Computed properties of MgCu5 (P-62m)

MgCu5 was derived from ScAg5 (P-62m) by replacing Sc by Mg, then replacing Ag by Cu.

VASP relaxed the cell in r2SCAN, with PBE PAW potentials (Mg, Cu), a 520 eV cutoff, Gaussian smearing of 0.1 eV. That geometry also served for the hybrid HSE12 (VASP). A copy was also relaxed with PBEsol (VASP) and the machine-learned potential MACE-MPA-0.

Computing times, on virtual CPUs of a shared Intel Xeon server
Method | k-points | One run
r2SCAN (VASP) | 9×9×9 | not given
r2SCAN (GPAW) | 9×9×9 | 2.4 min on 2 CPUs
PBEsol (VASP) | 9×9×9 | not given
SCAN (VASP) | 9×9×9 | not given
OFR2 (VASP) | 9×9×9 | not given
HSE06 (VASP) | 8×8×8 | not given
HSE12 (VASP) | 8×8×8 | not given
MACE-MPA-0 | n/a | under 1 s on 1 CPU
One run is the wall time to compute the 6-atom cell from scratch, at fixed geometry with those k-points, plus any analysis of its bands, orbitals and charges, which differs between methods. HSE06 (VASP) takes its exact exchange from every second k-point along each axis. HSE12 (VASP) takes its exact exchange from every second k-point along each axis.

HSE12 tends to make a metal's bands too wide and its moments too large, so a GGA is often nearer to measurement. HSE12 is a refit of the screened hybrid HSE06, with more exact exchange. The density of states is a broadened average over interpolated bands, and can be 20% or more from the value at the Fermi level itself.

data_MgCu5
_symmetry_space_group_name_H-M 'P-62m'
_symmetry_Int_Tables_number 189
_cell_length_a 4.54
_cell_length_b 4.54
_cell_length_c 4.201
_cell_angle_alpha 90
_cell_angle_beta 90
_cell_angle_gamma 120
loop_
_atom_site_label
_atom_site_fract_x
_atom_site_fract_y
_atom_site_fract_z
Mg1 0 0 0
Cu1 0.3333 0.6667 0
Cu2 0 0.3596 0.5

Property | r2SCAN | PBEsol | MACE-MPA-0 | HSE12
Formation energy (eV/atom) | −0.017 | −0.021 | −0.033 | n/a
Volume per atom (Å³) | 12.50 | 12.39 | 13.01 | n/a
Bulk modulus (GPa) | n/a | n/a | 97 | n/a
Density of states at E_F (states/eV per atom) | 0.28 | 0.30 | n/a | 0.21
Highest phonon at Γ (cm⁻¹) | n/a | 313 | 284 | n/a

It has no band gap in r2SCAN, and the states at the Fermi level are mainly Cu d and Cu p. It has none in HSE06 or HSE12 either. The force field EAM disagrees on the volume per atom, giving 14.15 Å³.

At 0 K, PBEsol finds no imaginary vibration at the zone centre.